Trigonal Au6In from first principles

The starting structure is a calculated one from the Alexandria database (agm005546986).

Method
The geometry is from r2SCAN (our DFT code, 500 eV cutoff) under symmetry constraints. Values from PBEsol (our DFT code) and the machine-learned potential PET-OMat-S follow a separate relaxation.

Computing times, on virtual CPUs of a shared AMD EPYC server
Method | k-points | One run
r2SCAN (our DFT code) | 14×14×14 | 3 min on 2 CPUs
r2SCAN (GPAW) | 14×14×14 | not given
PBEsol (our DFT code) | 14×14×14 | 1.9 min on 2 CPUs
TASK (VASP) | 14×14×14 | not given
r2SCAN (our DFT code, second run) | 14×14×14 | 56 s on 4 CPUs
HSEsol (our DFT code) | 11×11×11 | 73 s on 16 CPUs
HSE06 (our DFT code) | 11×11×11 | 77 s on 16 CPUs
PET-OMat-S | n/a | under 1 s on 1 CPU
One run is the wall time to compute the 7-atom cell from scratch, at fixed geometry with those k-points, plus any analysis of its bands, orbitals and charges, which differs between methods.

A machine-learned potential finds that this structure, once disturbed, distorts and gains at least 60 meV per atom. The density of states is a broadened average over interpolated bands, and can be 20% or more from the value at the Fermi level itself.

Structure
The crystal is trigonal (R-3). Its primitive cell in POSCAR format:
Au6In
1.0
0 0 2.9724
6.103 3.5235 0.9908
-6.103 3.5235 0.9908
In Au
1 6
Direct
0 0 0
0.311 0.2942 0.8627
0.689 0.7058 0.1373
0.6052 0.5685 0.7058
0.3948 0.4315 0.2942
0.1737 0.1373 0.4315
0.8263 0.8627 0.5685

Properties
Formation energy (eV/atom): r2SCAN gives −0.014, PBEsol gives −0.011, PET-OMat-S gives −0.030
Volume per atom (Å³): r2SCAN gives 18.26, PBEsol gives 17.66, PET-OMat-S gives 18.68
Density of states at E_F (states/eV per atom): r2SCAN gives 0.30, PBEsol gives 0.34
Highest phonon at Γ (cm⁻¹): PBEsol gives 138, PET-OMat-S gives 127

It has no band gap in r2SCAN. It has none in HSEsol or HSE06 either.

Stability
At 0 K, PBEsol finds no imaginary vibration at the zone centre, though PET-OMat-S finds almost no stiffness against one strain.